GeScBiS2Te2 (Imm2)

GeScBiS2Te2 was modelled from GeSb2S2Te2 (Imm2; itself made from GeSb2Te4 by substitution) by replacing Sb by Bi, then replacing Bi by Sc, then making a 1 + 1 superlattice of Sc and Bi (001) planes (on the ordered crystal's own axes).

The geometry is from r2SCAN (our DFT code, 500 eV cutoff) under symmetry constraints. Values from PBEsol (our DFT code) and the machine-learned potential PET-MAD-S 1.6 follow a separate relaxation.

Computing times, on virtual CPUs of a shared Intel Xeon (Granite Rapids) server
Method | k-points | One run
r2SCAN (our DFT code) | 5×5×5 | 3.1 min on 1 CPU
r2SCAN (VASP) | 5×5×5 | not given
PBEsol (our DFT code) | 5×5×5 | 1.9 min on 1 CPU
mBJ (VASP) | 5×5×5 | not given
HSEsol (VASP) | 3×3×3 | not given
PET-MAD-S 1.6 | n/a | under 1 s on 1 CPU
One run is the wall time to compute the 7-atom cell from scratch, at fixed geometry with those k-points, plus any analysis of its bands, orbitals and charges, which differs between methods.

A machine-learned potential finds that this structure, once disturbed, distorts and gains at least 33 meV per atom. The formation energy's elemental references include the S8 molecule.

Method | Formation energy (eV/atom) | Volume per atom (Å³)
r2SCAN | −0.653 | 28.41
PBEsol | −0.570 | 26.98
PET-MAD-S 1.6 | −0.663 | 28.30

It has no band gap in r2SCAN.

At 0 K, PET-MAD-S 1.6 finds it unstable, with imaginary vibration at the zone centre (down to 77i cm⁻¹).

The crystal is orthorhombic (Imm2). Its primitive cell in extended XYZ format, in Å:
7
Lattice="0 -5.5974 0 -6.0211 0 0 3.0105 -2.7987 -5.8999" pbc="T T T"
S -3.011 -5.597 -0.389
S -3.011 -2.799 -3.161
Ge -3.011 -2.799 -5.425
Bi 0 -5.597 -5.811
Sc -3.011 -5.597 -2.915
Te -3.011 -5.597 -5.893
Te 0 -5.597 -2.954

Sc has 3 S at 2.53 to 2.81 and 3 Te at 2.98 to 3.01 Å; Ge has 1 S at 2.26 and 2 Te at 2.84 Å; Bi has 3 S at 2.84 to 3.25 and 3 Te at 2.86 to 3.01 Å.